SnAl4 (R-3m)

This crystal was modelled from InAl4 (R-3m; itself made from Al by substitution) by replacing In by Sn.

How was it computed?
PBE: plane-wave DFT (VASP), gave the structure
PET-OMat-S: machine-learned potential, relaxed for itself

Computing times, on virtual CPUs of a shared server
Method | k-points | One run
PBE (VASP) | 15×15×15 | 2.4 min on 2 CPUs
PET-OMat-S | n/a | under 1 s on 1 CPU
One run is the wall time to compute the 5-atom cell from scratch, at fixed geometry with those k-points, plus any analysis of its bands, orbitals and charges, which differs between methods.

A machine-learned potential finds that this structure, once disturbed, distorts and gains at least 59 meV per atom. The density of states is a broadened average over interpolated bands, and can be 20% or more from the value at the Fermi level itself.

Where are the atoms?
The crystal is trigonal (R-3m). Its primitive cell in POSCAR format:
SnAl4
1.0
3.0693 0 0
-1.5347 -2.6581 0
0 1.7721 -11.8158
Al Sn
4 1
Direct
0.0925 0.185 0.2776
0.9075 0.815 0.7224
0.3024 0.6049 0.9073
0.6976 0.3951 0.0927
0.5 0 0.5

What does the calculation predict?
Method | Formation energy (eV/atom) | Volume per atom (Å³) | Bulk modulus (GPa) | Density of states at E_F (states/eV per atom)
PBE | 0.132 | 19.28 | n/a | 0.44
PET-OMat-S | 0.130 | 19.19 | 58 | n/a

It has no band gap in PBE, and the states at the Fermi level are mainly Al p, Al s and Sn p.

What is known of its stability?
At 0 K, PET-OMat-S finds it unstable, with imaginary vibration in a supercell of 80 atoms (down to 39i cm⁻¹). In PBE it is unstable against its elements.